Tetragonal Tm7Ni4InGe12 from first principles

The starting structure is that of Dy7Co4InGe12 (P4/m), with Dy replaced by Tm, and Co replaced by Ni.

VASP relaxed the atoms and the lattice in PBE, with PBE PAW potentials (Ni_pv, Ge_d, In_d, Tm_3), a 520 eV cutoff, Gaussian smearing of 0.1 eV and 3×3×6 k-points along the computed cell's own vectors. The spins are collinear and spin–orbit coupling is left out, so no moment has an orbital part. An atom's moment is the part within a sphere round it, so the atoms' moments needn't add up to the cell's.

Computing times, on virtual CPUs of a shared server
Method | k-points | Work | Runs | Total CPU time
PBE (VASP) | 3×3×6 | 1 cell of 24 atoms, relaxed | 5 | 5 h
A total includes any relaxation, mostly from another method's geometry, and further runs for band edges, spin states, other properties or references, whose cells and meshes can differ.

The 4f electrons of Tm are frozen in the core, as in Tm³⁺, so no computed moment includes theirs. By Hund's rules the free ion has 7 μB, from spin and orbit together, and a crystal's field can lower that. The PBE formation energy is against the pure elements, each relaxed by the same method, and has no fitted corrections. In a test on known compounds, such values lay typically 0.05 eV per atom from measured enthalpies, and over 0.18 in one case of ten. It doesn't show whether the crystal is stable against other compounds.

Net spin moment of the 24-atom cell, without the 4f electrons of Tm: PBE gives 0.00 μB
Formation energy: PBE gives −0.667 eV/atom
Volume: PBE gives 18.55 Å³ per atom

In PBE the state given has no atom with a moment of 0.1 μB or more, and no gap or one of under 0.1 eV. Its spins started with sizes of 1.5 μB on Ni. The crystal was first relaxed from a start with parallel spins, and two other patterns of signs were then tried at that geometry. Both ended with much the same moments as the first. An order that wasn't tried may lie lower. The relaxation kept the symmetry of the atoms and their starting spins. Any distortions of under 0.02 Å were then averaged out.

The crystal is tetragonal, P4/m (No. 83), with a = 10.295 Å, c = 4.202 Å. These and the sites are of the conventional cell, and the computed one has 24 atoms.

Element | Site | Position | Spin moment in PBE, without the 4f electrons of Tm (μB)
Ni | 4j | 0.1192, 0.2764, 0 | 0.00
Ge | 4j | 0.2901, 0.1136, 0 | 0.00
Ge | 4j | 0.2174, 0.4855, 0 | 0.00
Ge | 4k | 0.0587, 0.1966, 1/2 | 0.00
In | 1c | 1/2, 1/2, 0 | 0.00
Tm | 4k | 0.3268, 0.3207, 1/2 | 0.00
Tm | 2f | 0, 1/2, 1/2 | 0.00
Tm | 1a | 0, 0, 0 | 0.00